Relaxed structures: SrH4O2Cl2

In SrH4O2Cl2, one Cl atom in 8 was replaced by S, Se or Br. All runs used one cell of 36 atoms, in which the atoms and the lattice relaxed.

SrH4O2Cl2 (C2/c), relaxed in r2SCAN+D3(BJ):
{"group": "C2/c", "cell": {"a": 11.678, "b": 6.368, "c": 6.633, "beta": 106.63}, "sites": [["Cl", "8f", 0.147, 0.4072, 0.6582], ["H", "8f", 0.122, 0.1962, 0.8816], ["H", "8f", 0.1901, 0.0481, 0.0605], ["O", "8f", 0.1096, 0.0834, 0.9747], ["Sr", "4e", 0, 0.2394, 0.25]]}

SrH4O2Cl2 (C2/c), relaxed in rVV10:
{"group": "C2/c", "cell": {"a": 11.887, "b": 6.406, "c": 6.648, "beta": 107.42}, "sites": [["Cl", "8f", 0.1461, 0.4083, 0.6628], ["H", "8f", 0.1219, 0.1963, 0.8845], ["H", "8f", 0.1906, 0.0501, 0.0694], ["O", "8f", 0.1099, 0.0823, 0.9783], ["Sr", "4e", 0, 0.2386, 0.25]]}

S substituting for Cl in SrH4O2Cl2 (C2/c), 1 in 8, spin-polarized, relaxed in r2SCAN+D3(BJ):
36
Lattice="-0.0229 -6.4367 0.0085 -5.9482 3.1968 0.0357 -2.2166 -3.2091 -12.4516" pbc="T T T"
O -3.59 -2.649 -12.315
H -6.102 -6.695 -11.979
H -3.924 -8.368 -11.702
S -6.674 -3.693 -11.338
Sr -2.749 -4.715 -10.914
Cl -4.558 -7.008 -10.316
H -7.347 -5.303 -10.101
H -5.215 -3.545 -9.744
O -1.741 -2.73 -9.516
O -4.462 -3.724 -9.125
H -6.923 0.247 -8.916
H -4.791 -4.452 -8.553
Cl -1.705 -5.891 -8.375
Sr -3.578 -1.683 -7.778
Cl -5.523 -5.872 -7.19
H -2.431 -4.502 -6.958
H -6.186 -2.925 -6.642
O -2.736 -3.778 -6.367
O -5.425 -2.717 -6.067
H -1.957 -3.586 -5.807
H -5.752 -1.992 -5.486
Cl -2.656 -0.593 -5.187
Sr -4.579 -4.781 -4.63
Cl -6.464 -0.614 -4.089
H -3.409 -1.989 -3.82
H -1.224 -6.77 -3.537
O -3.72 -2.713 -3.23
O -6.406 -3.769 -2.926
H -2.949 -2.885 -2.652
H -0.761 -1.253 -2.385
Cl -3.648 0.528 -2
Sr -5.567 -1.694 -1.501
Cl -1.51 -2.608 -1.023
H -4.312 1.984 -0.654
H -2.155 0.358 -0.414
O -4.649 -3.701 -0.097

S substituting for Cl in SrH4O2Cl2 (C2/c), 1 in 8, spin-polarized, relaxed in rVV10:
36
Lattice="-0.0171 -6.4761 0.0131 -6.0417 3.2221 0.0475 -2.2177 -3.2179 -12.4327" pbc="T T T"
O -3.613 -2.66 -12.309
H -6.157 -6.715 -11.914
H -3.946 -8.409 -11.684
S -6.769 -3.688 -11.274
Sr -2.754 -4.726 -10.898
Cl -4.586 -7.033 -10.315
H -7.44 -5.31 -10.055
H -5.266 -3.567 -9.753
O -1.749 -2.737 -9.478
O -4.5 -3.74 -9.123
H -7.015 0.271 -8.853
H -4.832 -4.479 -8.542
Cl -1.711 -5.936 -8.35
Sr -3.616 -1.694 -7.767
Cl -5.567 -5.906 -7.187
H -2.447 -4.522 -6.932
H -6.256 -2.934 -6.653
O -2.758 -3.789 -6.333
O -5.485 -2.73 -6.065
H -1.972 -3.603 -5.76
H -5.818 -1.996 -5.476
Cl -2.701 -0.585 -5.159
Sr -4.633 -4.799 -4.613
Cl -6.536 -0.612 -4.094
H -3.454 -1.994 -3.795
H -1.224 -6.809 -3.566
O -3.77 -2.727 -3.197
O -6.491 -3.779 -2.93
H -2.991 -2.892 -2.605
H -0.764 -1.258 -2.398
Cl -3.723 0.535 -1.966
Sr -5.649 -1.701 -1.482
Cl -1.513 -2.627 -1.038
H -4.374 2.006 -0.632
H -2.188 0.356 -0.434
O -4.71 -3.706 -0.066

Se substituting for Cl in SrH4O2Cl2 (C2/c), 1 in 8, spin-polarized, relaxed in r2SCAN+D3(BJ):
36
Lattice="-0.0578 -6.4595 0.0033 -5.9452 3.1755 0.0336 -2.2497 -3.2424 -12.5232" pbc="T T T"
O -3.62 -2.646 -12.442
H -6.202 -6.759 -12.07
H -3.981 -8.392 -11.826
Se -6.657 -3.746 -11.408
Sr -2.878 -4.727 -10.985
Cl -4.584 -7.083 -10.369
H -7.405 -5.423 -10.145
H -5.224 -3.555 -9.681
O -1.779 -2.804 -9.557
O -4.471 -3.756 -9.072
H -6.954 0.118 -8.98
H -4.81 -4.493 -8.513
Cl -1.752 -5.927 -8.434
Sr -3.562 -1.7 -7.8
Cl -5.572 -5.935 -7.232
H -2.46 -4.534 -6.988
H -6.206 -2.952 -6.708
O -2.762 -3.816 -6.388
O -5.452 -2.752 -6.119
H -1.985 -3.637 -5.822
H -5.785 -2.027 -5.541
Cl -2.663 -0.613 -5.21
Sr -4.629 -4.827 -4.677
Cl -6.477 -0.653 -4.136
H -3.43 -2.031 -3.864
H -1.274 -6.808 -3.57
O -3.747 -2.756 -3.28
O -6.45 -3.821 -2.963
H -2.98 -2.926 -2.695
H -0.771 -1.258 -2.41
Cl -3.685 0.513 -2.034
Sr -5.597 -1.739 -1.563
Cl -1.533 -2.619 -1.046
H -4.339 1.954 -0.649
H -2.159 0.398 -0.461
O -4.711 -3.741 -0.117

Se substituting for Cl in SrH4O2Cl2 (C2/c), 1 in 8, spin-polarized, relaxed in rVV10:
36
Lattice="-0.0418 -6.4986 0.0085 -6.0533 3.2104 0.0436 -2.2526 -3.2463 -12.4974" pbc="T T T"
O -3.652 -2.654 -12.423
H -6.259 -6.76 -12.005
H -4 -8.427 -11.796
Se -6.76 -3.72 -11.348
Sr -2.874 -4.729 -10.963
Cl -4.616 -7.093 -10.368
H -7.501 -5.415 -10.087
H -5.273 -3.579 -9.694
O -1.783 -2.806 -9.505
O -4.508 -3.77 -9.072
H -7.058 0.167 -8.897
H -4.847 -4.517 -8.504
Cl -1.752 -5.967 -8.4
Sr -3.614 -1.704 -7.79
Cl -5.619 -5.967 -7.223
H -2.48 -4.545 -6.963
H -6.281 -2.955 -6.712
O -2.789 -3.819 -6.355
O -5.517 -2.758 -6.112
H -2.003 -3.642 -5.776
H -5.853 -2.024 -5.525
Cl -2.724 -0.602 -5.181
Sr -4.68 -4.834 -4.657
Cl -6.566 -0.63 -4.137
H -3.478 -2.027 -3.831
H -1.26 -6.852 -3.603
O -3.799 -2.761 -3.237
O -6.537 -3.826 -2.971
H -3.025 -2.924 -2.637
H -0.771 -1.267 -2.424
Cl -3.764 0.522 -2.007
Sr -5.694 -1.739 -1.548
Cl -1.536 -2.636 -1.063
H -4.412 1.986 -0.635
H -2.2 0.39 -0.474
O -4.773 -3.738 -0.091

Br substituting for Cl in SrH4O2Cl2 (C2/c), 1 in 8, relaxed in r2SCAN+D3(BJ):
36
Lattice="-0.0479 -6.3928 -0.0085 -5.8184 3.1514 0.0423 -2.1977 -3.2283 -12.8067" pbc="T T T"
O -3.506 -2.646 -12.715
H -5.989 -6.789 -12.403
H -3.861 -8.323 -12.121
Br -6.51 -3.858 -11.761
Sr -2.791 -4.715 -11.213
Cl -4.539 -7.053 -10.592
H -7.313 -5.266 -10.295
H -5.24 -3.49 -9.771
O -1.792 -2.744 -9.751
O -4.434 -3.748 -9.288
H -6.83 0.124 -9.199
H -4.737 -4.482 -8.704
Cl -1.733 -5.799 -8.603
Sr -3.508 -1.686 -7.96
Cl -5.492 -5.868 -7.379
H -2.398 -4.476 -7.137
H -6.131 -2.909 -6.8
O -2.709 -3.767 -6.529
O -5.356 -2.699 -6.246
H -1.929 -3.561 -5.98
H -5.672 -1.984 -5.648
Cl -2.568 -0.615 -5.378
Sr -4.533 -4.767 -4.807
Cl -6.351 -0.649 -4.192
H -3.288 -1.99 -3.986
H -1.261 -6.702 -3.571
O -3.612 -2.711 -3.398
O -6.287 -3.78 -3.009
H -2.829 -2.956 -2.871
H -0.729 -1.256 -2.441
Cl -3.512 0.576 -2.213
Sr -5.378 -1.721 -1.629
Cl -1.448 -2.611 -1.029
H -4.217 1.883 -0.714
H -2.096 0.365 -0.442
O -4.572 -3.781 -0.137

Br substituting for Cl in SrH4O2Cl2 (C2/c), 1 in 8, relaxed in rVV10:
36
Lattice="-0.0267 -6.432 -0.0082 -5.9385 3.1908 0.0737 -2.1583 -3.2406 -12.7647" pbc="T T T"
O -3.499 -2.671 -12.669
H -6.019 -6.804 -12.307
H -3.838 -8.372 -12.073
Br -6.584 -3.853 -11.677
Sr -2.732 -4.733 -11.166
Cl -4.53 -7.067 -10.581
H -7.38 -5.266 -10.197
H -5.239 -3.529 -9.814
O -1.764 -2.753 -9.676
O -4.437 -3.758 -9.28
H -6.922 0.19 -9.047
H -4.752 -4.5 -8.69
Cl -1.707 -5.841 -8.538
Sr -3.545 -1.687 -7.928
Cl -5.506 -5.891 -7.36
H -2.397 -4.491 -7.101
H -6.19 -2.906 -6.79
O -2.714 -3.766 -6.491
O -5.411 -2.71 -6.211
H -1.93 -3.573 -5.918
H -5.733 -1.981 -5.611
Cl -2.616 -0.606 -5.323
Sr -4.554 -4.774 -4.766
Cl -6.433 -0.618 -4.184
H -3.331 -1.983 -3.921
H -1.225 -6.777 -3.648
O -3.659 -2.714 -3.326
O -6.374 -3.784 -3.01
H -2.879 -2.925 -2.754
H -0.722 -1.27 -2.468
Cl -3.585 0.581 -2.156
Sr -5.495 -1.72 -1.606
Cl -1.438 -2.626 -1.046
H -4.304 1.918 -0.687
H -2.134 0.361 -0.459
O -4.646 -3.774 -0.106
